Hexagonal TaTiCu6 from first principles

This crystal was derived from TaMoCu6 (P-6m2; itself made from TaMoCo6 by substitution) by replacing Mo by Ti.

GPAW relaxed the cell in PBEsol, with GPAW's PBE PAW data sets, plane waves to 550 eV, Gaussian smearing of 0.1 eV. A copy was also relaxed with the machine-learned potential MACE-MPA-0.

Computing times, on virtual CPUs of a shared server
Method | k-points | One run
PBEsol (GPAW) | 8×8×9 | 3 min on 2 CPUs
MACE-MPA-0 | n/a | under 1 s on 1 CPU
One run is the wall time to compute the 8-atom cell from scratch, at fixed geometry with those k-points, plus any analysis of its bands, orbitals and charges, which differs between methods.

A machine-learned potential finds that this structure, once disturbed, distorts and gains at least 15 meV per atom. The density of states is a broadened average over interpolated bands, and can be 20% or more from the value at the Fermi level itself.

{"space_group": "P-6m2 (No. 187)", "abc_angstrom": [5.356, 5.356, 4.167], "angles": [90, 90, 120], "sites": [["Cu", "3j", 0.1717, 0.3434, 0], ["Cu", "3k", 0.0135, 0.5068, 0.5], ["Ti", "1e", 0.6667, 0.3333, 0], ["Ta", "1b", 0, 0, 0.5]]}

Property | Method and value
Formation energy (eV/atom) | PBEsol gives 0.067, MACE-MPA-0 gives 0.064
Volume per atom (Å³) | PBEsol gives 12.94, MACE-MPA-0 gives 13.44
Bulk modulus (GPa) | MACE-MPA-0 gives 148
Density of states at E_F (states/eV per atom) | PBEsol gives 0.88

It has no band gap in PBEsol, and the states at the Fermi level are mainly Cu d, Ti d and Ta d.

At 0 K, MACE-MPA-0 finds no imaginary vibration in a supercell of 64 atoms. In PBEsol it is unstable against its elements.